Relaxed structures: B5N4P

The amount of C in B5N4P was varied, by putting it in place of one N atom (site 2 of 2) in cells of 20 and 10 atoms. In each cell the atoms and the lattice relaxed.

C substituting for N (site 2 of 2) in B5N4P (I-4m2), 12.5% C, relaxed in r2SCAN (VASP):
20
Lattice="2.6753 2.6543 0 2.6754 -2.6545 0 -1.3376 -1.3272 -9.8032" pbc="T T T"
N 0 -1.327 -8.867
N 2.675 -1.327 -8.867
B 0.005 0 -8.04
B 2.67 0 -8.04
N 1.338 -2.654 -7.097
N 1.338 0 -7.092
B 1.339 -1.328 -6.265
B 4.012 -1.326 -6.265
P 0 -1.327 -4.925
P 2.675 -1.327 -4.915
B 0 -0.009 -3.527
B 2.675 0.009 -3.527
N 1.338 0 -2.741
N 4.013 0 -2.741
B 1.335 -1.327 -1.748
B 1.34 1.327 -1.748
N 2.675 -1.327 -0.901
C 2.675 1.327 -0.9
B 2.675 0.007 -0.01
B 2.675 2.647 -0.01

C substituting for N (site 2 of 2) in B5N4P (I-4m2), 12.5% C, relaxed in PBEsol (Quantum ESPRESSO):
20
Lattice="2.6656 2.6461 0 2.6658 -2.6463 0 -1.3328 -1.3231 -9.797" pbc="T T T"
N 0 -1.323 -8.865
N 2.666 -1.323 -8.865
B 0.006 -0.001 -8.037
B 2.66 0 -8.037
N 1.333 -2.646 -7.099
N 1.333 0 -7.093
B 1.335 -1.324 -6.272
B 3.997 -1.322 -6.272
P 0 -1.323 -4.922
P 2.666 -1.323 -4.909
B 0 -0.011 -3.515
B 2.665 0.011 -3.515
N 1.333 0 -2.733
N 3.999 0 -2.733
B 1.333 -1.323 -1.747
B 1.332 1.323 -1.747
N 2.666 -1.323 -0.899
C 2.666 1.323 -0.899
B 2.666 0.004 -0.008
B 2.666 2.642 -0.008

C substituting for N (site 2 of 2) in B5N4P (I-4m2), 25% C, relaxed in r2SCAN (VASP):
10
Lattice="0 -2.6161 0 -2.6976 0 0 1.3488 -1.3081 -9.9997" pbc="T T T"
B -1.349 -1.308 -9.941
N 0 -1.308 -9.005
B 0 -2.616 -8.172
N -1.349 -2.616 -7.225
B -1.349 -1.308 -6.39
P 0 -1.308 -5.055
B 0 -2.616 -3.593
N -1.349 -2.616 -2.845
B -1.349 -1.308 -1.806
C 0 -1.308 -0.966

C substituting for N (site 2 of 2) in B5N4P (I-4m2), 25% C, relaxed in PBEsol (Quantum ESPRESSO):
10
Lattice="0 -2.6048 0 -2.6899 0 0 1.3449 -1.3024 -9.9925" pbc="T T T"
B -1.345 -1.302 -9.93
N 0 -1.302 -9.003
B 0 -2.605 -8.167
N -1.345 -2.605 -7.226
B -1.345 -1.302 -6.394
P 0 -1.302 -5.05
B 0 -2.605 -3.582
N -1.345 -2.605 -2.836
B -1.345 -1.302 -1.808
C 0 -1.302 -0.964
